Relaxed structures: AgInO2

Biaxial strain was applied to AgInO2 in the (10-10) plane. Positive strain is tensile. The atoms and the rest of the lattice relaxed, so that the only stress is the imposed one.

AgInO2 (R-3m), -1.2% biaxial strain in the (10-10) plane, relaxed in PBEsol:
{"group": "C2/m", "cell": {"a": 5.753, "b": 3.243, "c": 6.482, "beta": 107.07}, "sites": [["Ag", "2a", 0, 0, 0], ["In", "2d", 0, 0.5, 0.5], ["O", "4i", 0.1118, 0, 0.3295]]}

AgInO2 (R-3m), -2.4% biaxial strain in the (10-10) plane, relaxed in PBEsol:
{"group": "C2/m", "cell": {"a": 5.823, "b": 3.204, "c": 6.405, "beta": 107.14}, "sites": [["Ag", "2a", 0, 0, 0], ["In", "2d", 0, 0.5, 0.5], ["O", "4i", 0.1148, 0, 0.3304]]}

AgInO2 (R-3m), -3.6% biaxial strain in the (10-10) plane, relaxed in PBEsol:
{"group": "C2/m", "cell": {"a": 5.896, "b": 3.165, "c": 6.294, "beta": 106.21}, "sites": [["Ag", "2a", 0, 0, 0], ["In", "2d", 0, 0.5, 0.5], ["O", "4i", 0.1214, 0, 0.3313]]}

AgInO2 (R-3m), -3.6% biaxial strain in the (10-10) plane, other dimensions held, relaxed in PBEsol:
{"group": "C2/m", "cell": {"a": 5.686, "b": 3.165, "c": 6.336, "beta": 107.41}, "sites": [["Ag", "2a", 0, 0, 0], ["In", "2d", 0, 0.5, 0.5], ["O", "4i", 0.113, 0, 0.3292]]}
